Relaxed structures: CoNiAl

The amount of Ge in CoNiAl was varied, by putting it in place of one Al atom (next to 2 Al, 6 Co and 4 Ni) in cells of 24 and 12 atoms. In each cell the atoms and the lattice relaxed.

CoNiAl (I41md), spin-polarized, relaxed in PBEsol (VASP):
{"group": "I4_1md", "cell": {"a": 3.537, "c": 21.519}, "sites": [["Al", "4a", 0, 0, 0.0043], ["Al", "4a", 0, 0, 0.6619], ["Co", "4a", 0, 0, 0.5022], ["Co", "4a", 0, 0, 0.8319], ["Ni", "4a", 0, 0, 0.1659], ["Ni", "4a", 0, 0, 0.3337]]}

CoNiAl (I41md), spin-polarized, relaxed in mBEEF (VASP):
{"group": "I4_1md", "cell": {"a": 3.502, "c": 22.484}, "sites": [["Al", "4a", 0, 0, 0.0042], ["Al", "4a", 0, 0, 0.6622], ["Co", "4a", 0, 0, 0.5005], ["Co", "4a", 0, 0, 0.8325], ["Ni", "4a", 0, 0, 0.1666], ["Ni", "4a", 0, 0, 0.3341]]}

Ge substituting for Al (next to 2 Al, 6 Co and 4 Ni) in CoNiAl (I41md), 12.5% Ge, spin-polarized, relaxed in r2SCAN (VASP):
24
Lattice="-3.511 3.5319 0 -3.5107 -3.5316 0 -1.7554 -1.7658 11.1867" pbc="T T T"
Ni -3.511 -1.755 1.871
Ni -3.51 1.755 1.871
Al -5.272 0.001 1.964
Al -1.75 -0.001 1.964
Ni -5.266 -1.766 3.704
Ni -1.755 -1.766 3.707
Co -3.511 -3.532 3.76
Co -3.511 0 3.754
Al -3.511 -1.764 5.517
Al -3.511 1.764 5.517
Co -5.268 -0.002 5.57
Co -1.754 0.002 5.57
Al -3.511 -3.532 7.543
Ni -5.266 -1.766 7.481
Ni -1.755 -1.766 7.46
Al -3.511 0 7.544
Ni -5.266 -3.522 9.303
Co -7.019 -1.765 9.343
Co -3.513 -1.766 9.343
Ni -5.267 -0.01 9.303
Al -5.266 -1.766 11.116
Ge -1.755 -1.766 11.08
Co -3.511 -3.532 11.164
Co -3.511 0 11.164

Ge substituting for Al (next to 2 Al, 6 Co and 4 Ni) in CoNiAl (I41md), 12.5% Ge, spin-polarized, relaxed in PBEsol (VASP):
24
Lattice="-3.52 3.543 0 -3.5201 -3.5431 0 -1.7601 -1.7716 10.7923" pbc="T T T"
Ni -3.52 -1.766 1.817
Ni -3.52 1.766 1.817
Al -5.29 0 1.905
Al -1.75 0 1.905
Co -3.52 -3.543 3.645
Ni -5.28 -1.772 3.585
Ni -1.76 -1.772 3.586
Co -3.52 0 3.624
Al -3.524 -1.77 5.306
Co -5.276 0.002 5.349
Co -1.764 -0.002 5.349
Al -3.516 1.77 5.306
Ni -5.28 -1.772 7.209
Ni -1.76 -1.772 7.195
Al -3.52 -3.543 7.302
Al -3.52 0 7.305
Ni -5.28 -3.526 8.984
Co -7.045 -1.771 9.021
Co -3.516 -1.772 9.021
Ni -5.28 -0.017 8.984
Al -5.28 -1.772 10.699
Ge -1.76 -1.772 10.652
Co -3.52 -3.543 10.763
Co -3.52 0 10.763

Ge substituting for Al (next to 2 Al, 6 Co and 4 Ni) in CoNiAl (I41md), 12.5% Ge, spin-polarized, relaxed in mBEEF (VASP):
24
Lattice="-3.4898 3.521 0 -3.4869 -3.5181 0 -1.7434 -1.7591 11.243" pbc="T T T"
Ni -3.501 -1.737 1.874
Ni -3.476 1.74 1.874
Al -5.25 0.012 1.987
Al -1.727 -0.009 1.987
Ni -5.232 -1.758 3.729
Ni -1.743 -1.759 3.732
Co -3.487 -3.518 3.781
Co -3.488 0.001 3.77
Al -3.488 -1.755 5.529
Al -3.489 1.758 5.529
Co -5.234 0.001 5.614
Co -1.743 0.002 5.614
Ni -5.232 -1.758 7.502
Ni -1.743 -1.759 7.494
Al -3.487 -3.518 7.59
Al -3.488 0.001 7.591
Ni -5.24 -3.498 9.352
Co -6.978 -1.75 9.381
Co -3.485 -1.765 9.381
Ni -5.223 -0.017 9.352
Ge -1.743 -1.759 11.108
Co -3.487 -3.518 11.237
Al -5.232 -1.758 11.16
Co -3.488 0.001 11.233

Ge substituting for Al (next to 2 Al, 6 Co and 4 Ni) in CoNiAl (I41md), 25% Ge, spin-polarized, relaxed in r2SCAN (VASP) (doubtful: two programs disagree under PBEsol):
12
Lattice="0 -3.5417 0 -3.521 0 0 1.7605 -1.7708 -11.1481" pbc="T T T"
Ni -1.76 -3.542 -9.29
Al 0 -1.771 -9.182
Ni 0 -3.542 -7.461
Co -1.76 -1.771 -7.401
Al -1.76 -3.542 -5.651
Co 0 -1.771 -5.597
Ni 0 -3.542 -3.703
Al -1.76 -1.771 -3.63
Ni 0 -1.771 -1.879
Co -1.76 -3.542 -1.837
Ge 0 -3.542 -0.088
Co -1.76 -1.771 -0.022

Ge substituting for Al (next to 2 Al, 6 Co and 4 Ni) in CoNiAl (I41md), 25% Ge, spin-polarized, relaxed in PBEsol (VASP) (doubtful: two programs disagree under PBEsol):
12
Lattice="0 -3.5569 0 -3.5044 0 0 1.7522 -1.7784 -10.8116" pbc="T T T"
Ni -1.752 -3.557 -8.985
Al 0 -1.778 -8.903
Ni 0 -3.557 -7.222
Co -1.752 -1.778 -7.163
Al -1.752 -3.557 -5.491
Co 0 -1.778 -5.453
Ni 0 -3.557 -3.608
Al -1.752 -1.778 -3.488
Co -1.752 -3.557 -1.778
Ni 0 -1.778 -1.815
Ge 0 -3.557 -0.143
Co -1.752 -1.778 -0.007

Ge substituting for Al (next to 2 Al, 6 Co and 4 Ni) in CoNiAl (I41md), 25% Ge, spin-polarized, relaxed in mBEEF (VASP):
12
Lattice="0 -3.5406 0 -3.4796 0 0 1.7398 -1.7703 -11.2228" pbc="T T T"
Ni -1.74 -3.541 -9.359
Al 0 -1.77 -9.228
Ni 0 -3.541 -7.526
Co -1.74 -1.77 -7.452
Al -1.74 -3.541 -5.713
Co 0 -1.77 -5.62
Ni 0 -3.541 -3.736
Al -1.74 -1.77 -3.65
Co -1.74 -3.541 -1.854
Ni 0 -1.77 -1.887
Ge 0 -3.541 -0.083
Co -1.74 -1.77 -0.008
